Computed properties of CdC2N2Se2 (C2/c)

This crystal was derived from CaC2N2S2 (C2/c) by replacing S by Se, then replacing Ca by Cd.

How was it computed?
We optimised the atoms and lattice with plane-wave r2SCAN in our DFT code, keeping the symmetry. We then ran G0W0@r2SCAN (VASP) on the result.

Computing times, on virtual CPUs of a shared AMD EPYC server
Method | k-points | One run
r2SCAN (our DFT code) | 5×5×3 | 1.8 min on 1 CPU
GLLB-SC (GPAW) | 5×5×3 | not given
LMBJ (VASP) | 5×5×3 | not given
DD-RSH-CAM (VASP) | 3×3×2 | not given
HSE06 (our DFT code) | 3×3×2 | 87 s on 1 CPU
G0W0@r2SCAN (VASP) | 2×2×2 | not given
evGW0@r2SCAN (VASP) | 2×2×2 | not given
One run is the wall time to compute the 14-atom cell from scratch, at fixed geometry with those k-points, plus any analysis of its bands, orbitals and charges, which differs between methods. One run of DD-RSH-CAM (VASP) leaves out the run for its permittivity.

The cell's proportions changed by 57% as it relaxed. A machine-learned potential finds that this structure, once disturbed, distorts and gains at least 35 meV per atom. The G0W0@r2SCAN gap is rough, as its basis and k-mesh aren't fully converged. The formation energy's elemental references include diamond-cubic C.

Where are the atoms?
The crystal is monoclinic (C2/c). Its primitive cell in POSCAR format:
CdC2N2Se2
1.0
-2.8191 0.3085 6.9691
2.8191 0.3085 6.9691
0 7.4851 0.4893
C N Se Cd
4 4 4 2
Direct
0.7165 0.4822 0.8687
0.2835 0.5178 0.1313
0.5178 0.2835 0.6313
0.4822 0.7165 0.3687
0.8547 0.2639 0.9103
0.1453 0.7361 0.0897
0.7361 0.1453 0.5897
0.2639 0.8547 0.4103
0.8149 0.5096 0.3163
0.1851 0.4904 0.6837
0.4904 0.1851 0.1837
0.5096 0.8149 0.8163
0.8903 0.1097 0.25
0.1097 0.8903 0.75

What is known of its stability?
At 0 K, r2SCAN finds no imaginary vibration at the zone centre, though PBEsol in our DFT code finds a vibration that is very soft or unstable. In r2SCAN it is unstable against its elements.

What does the calculation predict?
Method | Band gap (eV) | Formation energy (eV/atom) | Volume per atom (Å³) | Harmonic-mean electron mass (m_e)
r2SCAN | 2.75 | 0.166 | 20.95 | 1.212
G0W0@r2SCAN | 4.23 | n/a | n/a | n/a

In r2SCAN the valence edge is mainly Se p and N p; the conduction edge is mainly Cd s and C p. The self-consistent evGW0@r2SCAN in the program VASP gives a band gap of 4.44 eV. Local-orbital LDA in the program SIESTA disagrees on the volume per atom, giving 17.72 Å³. The machine-learned potential PET-OMat-S disagrees on the volume per atom, giving 24.12 Å³.